Relaxed structures: NiO2

In NiO2, one Ni atom in 9 was replaced by Ti or Ru. All runs used one cell of 27 atoms, in which the atoms and the lattice relaxed.

Ti substituting for Ni in NiO2 (P-3m1), 1 in 9, relaxed in r2SCAN+D3(BJ) (VASP):
{"group": "R-3m", "cell": {"a": 8.401, "c": 13.161}, "sites": [["Ni", "6c", 0, 0, 0.3338], ["Ni", "18f", 0, 0.3358, 0], ["O", "18h", 0.1005, 0.5502, 0.7405], ["O", "18h", 0.1104, 0.2209, 0.7378], ["O", "18h", 0.1108, 0.2216, 0.4048], ["Ti", "3a", 0, 0, 0]]}

Ti substituting for Ni in NiO2 (P-3m1), 1 in 9, relaxed in rev-vdW-DF2 (VASP):
{"group": "R-3m", "cell": {"a": 8.483, "c": 13.093}, "sites": [["Ni", "6c", 0, 0, 0.3337], ["Ni", "18f", 0, 0.3354, 0], ["O", "18h", 0.1015, 0.5507, 0.7413], ["O", "18h", 0.1105, 0.2211, 0.7383], ["O", "18h", 0.1108, 0.2217, 0.4054], ["Ti", "3a", 0, 0, 0]]}

Ti substituting for Ni in NiO2 (P-3m1), 1 in 9, relaxed in HSE06+D3 (VASP):
{"group": "R-3m", "cell": {"a": 8.346, "c": 13.781}, "sites": [["Ni", "6c", 0, 0, 0.3341], ["Ni", "18f", 0, 0.3358, 0], ["O", "18h", 0.1003, 0.5502, 0.7364], ["O", "18h", 0.1103, 0.2206, 0.7337], ["O", "18h", 0.1109, 0.2218, 0.401], ["Ti", "3a", 0, 0, 0]]}

Ru substituting for Ni in NiO2 (P-3m1), 1 in 9, spin-polarized, relaxed in r2SCAN+D3(BJ) (VASP):
{"group": "R-3m", "cell": {"a": 8.454, "c": 13.001}, "sites": [["Ni", "6c", 0, 0, 0.3333], ["Ni", "18f", 0, 0.3378, 0], ["O", "18h", 0.1002, 0.5501, 0.7403], ["O", "18h", 0.11, 0.22, 0.7387], ["O", "18h", 0.1105, 0.2211, 0.4052], ["Ru", "3a", 0, 0, 0]]}

Ru substituting for Ni in NiO2 (P-3m1), 1 in 9, spin-polarized, relaxed in rev-vdW-DF2 (VASP):
{"group": "R-3m", "cell": {"a": 8.538, "c": 12.887}, "sites": [["Ni", "6c", 0, 0, 0.3336], ["Ni", "18f", 0, 0.3373, 0], ["O", "18h", 0.1016, 0.5508, 0.7406], ["O", "18h", 0.1099, 0.2197, 0.7395], ["O", "18h", 0.1106, 0.2211, 0.4062], ["Ru", "3a", 0, 0, 0]]}
